Relaxed structures: Cu2HgGeS4

In Cu2HgGeS4, one Ge atom in 4 was replaced by P or Te. All runs used one cell of 32 atoms, in which the atoms and the lattice relaxed.

Cu2HgGeS4 (I-42m), relaxed in PBE0+SOC:
{"group": "I-42m", "cell": {"a": 5.5, "c": 10.621}, "sites": [["Cu", "4d", 0, 0.5, 0.25], ["Ge", "2b", 0, 0, 0.5], ["Hg", "2a", 0, 0, 0], ["S", "8i", 0.2255, 0.2255, 0.6312]]}

P substituting for Ge in Cu2HgGeS4 (I-42m), 1 in 4, relaxed in r2SCAN:
{"group": "I-4m2", "cell": {"a": 7.886, "c": 20.379}, "sites": [["Cu", "16j", 0.2463, 0.2478, 0.8762], ["Ge", "2b", 0, 0, 0.5], ["Ge", "2c", 0, 0.5, 0.25], ["Ge", "2d", 0, 0.5, 0.75], ["Hg", "4e", 0, 0, 0.2554], ["Hg", "4f", 0, 0.5, 0.5002], ["P", "2a", 0, 0, 0], ["S", "8i", 0, 0.2113, 0.0635], ["S", "8i", 0, 0.2237, 0.5682], ["S", "8i", 0, 0.2724, 0.8168], ["S", "8i", 0, 0.2802, 0.321]]}

P substituting for Ge in Cu2HgGeS4 (I-42m), 1 in 4, relaxed in PBEsol:
{"group": "I-4m2", "cell": {"a": 7.789, "c": 20.423}, "sites": [["Cu", "16j", 0.2464, 0.2473, 0.8763], ["Ge", "2b", 0, 0, 0.5], ["Ge", "2c", 0, 0.5, 0.25], ["Ge", "2d", 0, 0.5, 0.75], ["Hg", "4e", 0, 0, 0.2551], ["Hg", "4f", 0, 0.5, 0.5005], ["P", "2a", 0, 0, 0], ["S", "8i", 0, 0.2158, 0.0644], ["S", "8i", 0, 0.2267, 0.5689], ["S", "8i", 0, 0.2693, 0.8175], ["S", "8i", 0, 0.2771, 0.3217]]}

P substituting for Ge in Cu2HgGeS4 (I-42m), 1 in 4, relaxed in r2SCAN+D3(BJ)-ATM:
{"group": "I-4m2", "cell": {"a": 7.86, "c": 20.255}, "sites": [["Cu", "16j", 0.2462, 0.2476, 0.8763], ["Ge", "2b", 0, 0, 0.5], ["Ge", "2c", 0, 0.5, 0.25], ["Ge", "2d", 0, 0.5, 0.75], ["Hg", "4e", 0, 0, 0.2555], ["Hg", "4f", 0, 0.5, 0.0001], ["P", "2a", 0, 0, 0], ["S", "8i", 0, 0.2116, 0.0635], ["S", "8i", 0, 0.224, 0.5683], ["S", "8i", 0, 0.272, 0.8168], ["S", "8i", 0, 0.2801, 0.3212]]}

P substituting for Ge in Cu2HgGeS4 (I-42m), 1 in 4, relaxed in HSE06:
{"group": "I-4m2", "cell": {"a": 7.91, "c": 20.587}, "sites": [["Cu", "16j", 0.2459, 0.248, 0.8759], ["Ge", "2b", 0, 0, 0.5], ["Ge", "2c", 0, 0.5, 0.25], ["Ge", "2d", 0, 0.5, 0.75], ["Hg", "4e", 0, 0, 0.2556], ["Hg", "4f", 0, 0.5, 0.5025], ["P", "2a", 0, 0, 0], ["S", "8i", 0, 0.2097, 0.0613], ["S", "8i", 0, 0.222, 0.5671], ["S", "8i", 0, 0.2724, 0.815], ["S", "8i", 0, 0.2804, 0.3192]]}

Te substituting for Ge in Cu2HgGeS4 (I-42m), 1 in 4, relaxed in r2SCAN:
{"group": "I-4m2", "cell": {"a": 7.8, "c": 21.55}, "sites": [["Cu", "16j", 0.2417, 0.2429, 0.628], ["Ge", "2b", 0, 0, 0.5], ["Ge", "2c", 0, 0.5, 0.25], ["Ge", "2d", 0, 0.5, 0.75], ["Hg", "4e", 0, 0, 0.2418], ["Hg", "4f", 0, 0.5, 0.0042], ["S", "8i", 0, 0.2274, 0.5659], ["S", "8i", 0, 0.2473, 0.08], ["S", "8i", 0, 0.2664, 0.3123], ["S", "8i", 0, 0.2809, 0.8184], ["Te", "2a", 0, 0, 0]]}

Te substituting for Ge in Cu2HgGeS4 (I-42m), 1 in 4, relaxed in PBEsol:
{"group": "I-4m2", "cell": {"a": 7.733, "c": 21.413}, "sites": [["Cu", "16j", 0.2417, 0.244, 0.6279], ["Ge", "2b", 0, 0, 0.5], ["Ge", "2c", 0, 0.5, 0.25], ["Ge", "2d", 0, 0.5, 0.75], ["Hg", "4e", 0, 0, 0.2429], ["Hg", "4f", 0, 0.5, 0.0033], ["S", "8i", 0, 0.2298, 0.567], ["S", "8i", 0, 0.2491, 0.0799], ["S", "8i", 0, 0.2647, 0.3136], ["S", "8i", 0, 0.278, 0.8192], ["Te", "2a", 0, 0, 0]]}

Te substituting for Ge in Cu2HgGeS4 (I-42m), 1 in 4, relaxed in r2SCAN+D3(BJ)-ATM:
{"group": "I-4m2", "cell": {"a": 7.767, "c": 21.459}, "sites": [["Cu", "16j", 0.2411, 0.2428, 0.628], ["Ge", "2b", 0, 0, 0.5], ["Ge", "2c", 0, 0.5, 0.25], ["Ge", "2d", 0, 0.5, 0.75], ["Hg", "4e", 0, 0, 0.2414], ["Hg", "4f", 0, 0.5, 0.0042], ["S", "8i", 0, 0.2277, 0.5659], ["S", "8i", 0, 0.2474, 0.0802], ["S", "8i", 0, 0.2659, 0.3123], ["S", "8i", 0, 0.281, 0.8186], ["Te", "2a", 0, 0, 0]]}

Te substituting for Ge in Cu2HgGeS4 (I-42m), 1 in 4, relaxed in HSE06:
{"group": "I-4m2", "cell": {"a": 7.831, "c": 21.66}, "sites": [["Cu", "16j", 0.2419, 0.2438, 0.6278], ["Ge", "2b", 0, 0, 0.5], ["Ge", "2c", 0, 0.5, 0.25], ["Ge", "2d", 0, 0.5, 0.75], ["Hg", "4e", 0, 0, 0.2434], ["Hg", "4f", 0, 0.5, 0.0031], ["S", "8i", 0, 0.2265, 0.5643], ["S", "8i", 0, 0.2472, 0.0769], ["S", "8i", 0, 0.2686, 0.3114], ["S", "8i", 0, 0.2803, 0.8166], ["Te", "2a", 0, 0, 0]]}

Te substituting for Ge in Cu2HgGeS4 (I-42m), 1 in 4, relaxed in PBE0+SOC:
{"group": "I-4m2", "cell": {"a": 7.807, "c": 21.676}, "sites": [["Cu", "16j", 0.2418, 0.2437, 0.6278], ["Ge", "2b", 0, 0, 0.5], ["Ge", "2c", 0, 0.5, 0.25], ["Ge", "2d", 0, 0.5, 0.75], ["Hg", "4e", 0, 0, 0.2434], ["Hg", "4f", 0, 0.5, 0.003], ["S", "8i", 0, 0.2271, 0.5642], ["S", "8i", 0, 0.2482, 0.0766], ["S", "8i", 0, 0.2679, 0.3112], ["S", "8i", 0, 0.2797, 0.8164], ["Te", "2a", 0, 0, 0]]}
